Relaxed structures: CdTe

Biaxial strain was applied to CdTe in the (001) plane. Positive strain is tensile. The atoms and the rest of the lattice relaxed, so that the only stress is the imposed one.

CdTe (F-43m), relaxed in revPBE+D3(BJ) (CP2K):
{"group": "F-43m", "cell": {"a": 6.489}, "sites": [["Cd", "4a", 0, 0, 0], ["Te", "4d", 0.25, 0.25, 0.75]]}

CdTe (F-43m), -1.5% biaxial strain in the (001) plane, relaxed in PBEsol (GPAW):
{"group": "I-4m2", "cell": {"a": 4.506, "c": 6.599}, "sites": [["Cd", "2a", 0, 0, 0], ["Te", "2d", 0, 0.5, 0.75]]}

CdTe (F-43m), -1.5% biaxial strain in the (001) plane, relaxed in PBE (VASP):
{"group": "I-4m2", "cell": {"a": 4.615, "c": 6.75}, "sites": [["Cd", "2a", 0, 0, 0], ["Te", "2d", 0, 0.5, 0.75]]}

CdTe (F-43m), -1.5% biaxial strain in the (001) plane, relaxed in revPBE+D3(BJ) (CP2K):
{"group": "I-4m2", "cell": {"a": 4.519, "c": 6.629}, "sites": [["Cd", "2a", 0, 0, 0], ["Te", "2d", 0, 0.5, 0.75]]}

CdTe (F-43m), +1.5% biaxial strain in the (001) plane, relaxed in revPBE+D3(BJ) (CP2K):
{"group": "I-4m2", "cell": {"a": 4.657, "c": 6.342}, "sites": [["Cd", "2a", 0, 0, 0], ["Te", "2c", 0, 0.5, 0.25]]}

CdTe (F-43m), +3% biaxial strain in the (001) plane, relaxed in PBE (VASP):
{"group": "I-4m2", "cell": {"a": 4.826, "c": 6.362}, "sites": [["Cd", "2a", 0, 0, 0], ["Te", "2d", 0, 0.5, 0.75]]}

CdTe (F-43m), +3% biaxial strain in the (001) plane, relaxed in r2SCAN (VASP):
{"group": "I-4m2", "cell": {"a": 4.776, "c": 6.284}, "sites": [["Cd", "2a", 0, 0, 0], ["Te", "2d", 0, 0.5, 0.75]]}

CdTe (F-43m), +3% biaxial strain in the (001) plane, relaxed in revPBE+D3(BJ) (CP2K):
{"group": "I-4m2", "cell": {"a": 4.726, "c": 6.189}, "sites": [["Cd", "2a", 0, 0, 0], ["Te", "2c", 0, 0.5, 0.25]]}

CdTe (F-43m), +3% biaxial strain in the (001) plane, other dimensions held, relaxed in PBE (VASP):
{"group": "I-4m2", "cell": {"a": 4.826, "c": 6.626}, "sites": [["Cd", "2a", 0, 0, 0], ["Te", "2d", 0, 0.5, 0.75]]}

CdTe (F-43m), +3% biaxial strain in the (001) plane, other dimensions held, relaxed in r2SCAN (VASP):
{"group": "I-4m2", "cell": {"a": 4.776, "c": 6.558}, "sites": [["Cd", "2a", 0, 0, 0], ["Te", "2d", 0, 0.5, 0.75]]}

CdTe (F-43m), +3% biaxial strain in the (001) plane, other dimensions held, relaxed in revPBE+D3(BJ) (CP2K):
{"group": "I-4m2", "cell": {"a": 4.726, "c": 6.489}, "sites": [["Cd", "2a", 0, 0, 0], ["Te", "2c", 0, 0.5, 0.25]]}
